Relaxed structures: MgZn4O5

In MgZn4O5, one Zn atom in 12 (site 1 of 2) was replaced by Al, Ni or Sn. All runs used one cell of 30 atoms, in which the atoms and the lattice relaxed.

MgZn4O5 (C2/m), relaxed in PBEsol:
{"group": "C2/m", "cell": {"a": 9.974, "b": 3.013, "c": 7.367, "beta": 119.5}, "sites": [["Mg", "2a", 0, 0, 0], ["O", "2c", 0, 0, 0.5], ["O", "4i", 0.0978, 0.5, 0.9016], ["O", "4i", 0.1994, 0, 0.2978], ["Zn", "4i", 0.1021, 0.5, 0.4026], ["Zn", "4i", 0.198, 0, 0.801]]}

Al substituting for Zn (site 1 of 2) in MgZn4O5 (C2/m), 1 in 12, relaxed in PBEsol:
30
Lattice="4.9852 -4.5097 0.0238 4.9852 4.5097 0.0238 -3.5949 0 6.4657" pbc="T T T"
Mg 4.98 -1.495 0.029
Mg 4.98 4.502 0.029
O 3.66 -3.006 0.663
O 3.584 0.095 0.699
O 3.584 2.911 0.699
Zn 2.291 -1.512 1.307
Zn 7.276 0.009 1.331
Al 2.29 1.503 1.293
O 6.001 -1.603 1.885
O 1.016 0.1 1.862
O 5.879 1.503 1.951
Zn 4.562 -3.006 2.641
Zn 4.551 0.007 2.655
Zn 4.551 2.999 2.655
O 3.087 1.503 3.053
O -1.782 0 3.24
O 3.203 -1.504 3.264
Zn 1.809 -3.006 3.84
Zn 1.816 0.003 3.886
Zn 1.816 3.004 3.886
O 0.48 -1.528 4.568
O 5.465 0.025 4.592
O 0.478 1.503 4.556
Zn 4.07 -1.507 5.2
Zn -0.915 0.004 5.176
Zn 4.083 1.503 5.253
O 2.709 0.008 5.85
O 2.709 2.999 5.85
O 2.818 -3.006 6.054
Mg 1.394 1.503 6.477

Ni substituting for Zn (site 1 of 2) in MgZn4O5 (C2/m), 1 in 12, spin-polarized, relaxed in PBEsol:
30
Lattice="4.9745 -4.5108 0.0011 4.9745 4.5108 0.0011 -3.6164 0 6.4021" pbc="T T T"
Mg 4.982 -1.508 0.005
Mg 0.008 0.004 0.003
Mg 4.963 1.504 0.007
O 3.645 -3.007 0.63
O 3.636 0.008 0.641
O 3.636 2.999 0.641
Zn 2.285 -1.498 1.275
Zn 7.259 -0.006 1.276
Ni 2.278 1.504 1.271
O 5.898 -1.519 1.899
O 0.924 0.016 1.898
O 5.88 1.504 1.909
Zn 4.542 -3.007 2.576
Zn 4.525 0.005 2.577
Zn 4.525 3.002 2.577
O 3.171 -1.506 3.206
O -1.803 0.003 3.205
O 3.154 1.504 3.176
Zn 1.8 -3.007 3.823
Zn 1.798 0.004 3.819
Zn 1.798 3.003 3.819
O 0.451 -1.508 4.495
O 5.426 0.004 4.496
O 0.451 1.504 4.499
Zn 4.048 -1.508 5.138
Zn -0.927 0.004 5.137
Zn 4.044 1.504 5.132
O 2.7 -3.007 5.792
O 2.684 0.003 5.77
O 2.684 3.004 5.77

Sn substituting for Zn (site 1 of 2) in MgZn4O5 (C2/m), 1 in 12, relaxed in PBEsol:
30
Lattice="5.0727 -4.5809 0.004 5.0727 4.5809 0.004 -3.6841 0 6.5153" pbc="T T T"
O 3.732 -0.021 0.495
O 3.732 3.075 0.495
O 3.725 -3.054 0.663
Zn 2.306 -1.553 1.31
Zn 7.379 0.026 1.314
Sn 2.347 1.527 1.303
O 6.007 1.527 1.921
O 5.839 -1.377 1.982
O 0.767 -0.15 1.978
Zn 4.602 -3.054 2.629
Zn 4.642 0.036 2.709
Zn 4.642 3.018 2.709
O 3.195 -1.508 3.249
O 8.268 -0.019 3.253
O 3.399 1.527 3.478
Zn 1.819 -3.054 3.881
Zn 1.832 -0.016 3.925
Zn 1.832 3.07 3.925
O 0.503 1.527 4.5
O 0.509 -1.512 4.599
O 5.582 -0.015 4.603
Zn 4.134 -1.484 5.156
Zn -0.939 -0.043 5.152
Zn 4.181 1.527 5.322
O 2.711 -3.054 5.795
O 2.764 -0.014 5.902
O 2.764 3.068 5.902
Mg 1.374 -1.501 6.505
Mg 1.442 1.527 6.469
Mg 1.374 4.555 6.505
